Relaxed structures: Ta3In

In Ta3In, every Ta atom was replaced by V, Zr or Hf. Each began in the structure of Ta3In, and the atoms and the lattice relaxed within its symmetry.

Ta3In (Pm-3n), relaxed in LDA (GPAW):
{"group": "Pm-3n", "cell": {"a": 5.215}, "sites": [["In", "2a", 0, 0, 0], ["Ta", "6c", 0, 0.5, 0.25]]}

Ta3In (Pm-3n), relaxed in LAK (VASP):
{"group": "Pm-3n", "cell": {"a": 5.388}, "sites": [["In", "2a", 0, 0, 0], ["Ta", "6c", 0, 0.5, 0.25]]}

Ta3In (Pm-3n), relaxed in MS-PBEl (VASP):
{"group": "Pm-3n", "cell": {"a": 5.278}, "sites": [["In", "2a", 0, 0, 0], ["Ta", "6c", 0, 0.5, 0.25]]}

V3In (Pm-3n), unstable to distortion according to a learned potential, relaxed in LDA (GPAW):
{"group": "Pm-3n", "cell": {"a": 4.856}, "sites": [["In", "2a", 0, 0, 0], ["V", "6c", 0, 0.5, 0.25]]}

V3In (Pm-3n), unstable to distortion according to a learned potential, relaxed in MS-PBEl (VASP):
{"group": "Pm-3n", "cell": {"a": 4.955}, "sites": [["In", "2a", 0, 0, 0], ["V", "6c", 0, 0.5, 0.25]]}

Zr3In (Pm-3n), relaxed in LDA (GPAW):
{"group": "Pm-3n", "cell": {"a": 5.511}, "sites": [["In", "2a", 0, 0, 0], ["Zr", "6c", 0, 0.5, 0.25]]}

Zr3In (Pm-3n), relaxed in MS-PBEl (VASP):
{"group": "Pm-3n", "cell": {"a": 5.636}, "sites": [["In", "2a", 0, 0, 0], ["Zr", "6c", 0, 0.5, 0.25]]}

Hf3In (Pm-3n), relaxed in PBEsol (VASP):
{"group": "Pm-3n", "cell": {"a": 5.515}, "sites": [["Hf", "6c", 0, 0.5, 0.25], ["In", "2a", 0, 0, 0]]}

Hf3In (Pm-3n), relaxed in LDA (GPAW):
{"group": "Pm-3n", "cell": {"a": 5.458}, "sites": [["Hf", "6c", 0, 0.5, 0.25], ["In", "2a", 0, 0, 0]]}

Hf3In (Pm-3n), relaxed in LAK (VASP):
{"group": "Pm-3n", "cell": {"a": 5.665}, "sites": [["Hf", "6c", 0, 0.5, 0.25], ["In", "2a", 0, 0, 0]]}

Hf3In (Pm-3n), relaxed in MS-PBEl (VASP):
{"group": "Pm-3n", "cell": {"a": 5.548}, "sites": [["Hf", "6c", 0, 0.5, 0.25], ["In", "2a", 0, 0, 0]]}

Hf3In (Pm-3n), relaxed in HSE06 (VASP):
{"group": "Pm-3n", "cell": {"a": 5.572}, "sites": [["Hf", "6c", 0, 0.5, 0.25], ["In", "2a", 0, 0, 0]]}

Hf3In (Pm-3n), held on the lattice of Ta3In, relaxed in r2SCAN (VASP):
{"group": "Pm-3n", "cell": {"a": 5.304}, "sites": [["Hf", "6c", 0, 0.5, 0.25], ["In", "2a", 0, 0, 0]]}

Hf3In (Pm-3n), held on the lattice of Ta3In, relaxed in PBEsol (VASP):
{"group": "Pm-3n", "cell": {"a": 5.264}, "sites": [["Hf", "6c", 0, 0.5, 0.25], ["In", "2a", 0, 0, 0]]}

Hf3In (Pm-3n), held on the lattice of Ta3In, relaxed in LDA (GPAW):
{"group": "Pm-3n", "cell": {"a": 5.215}, "sites": [["Hf", "6c", 0, 0.5, 0.25], ["In", "2a", 0, 0, 0]]}

Hf3In (Pm-3n), held on the lattice of Ta3In, relaxed in MS-PBEl (VASP):
{"group": "Pm-3n", "cell": {"a": 5.278}, "sites": [["Hf", "6c", 0, 0.5, 0.25], ["In", "2a", 0, 0, 0]]}
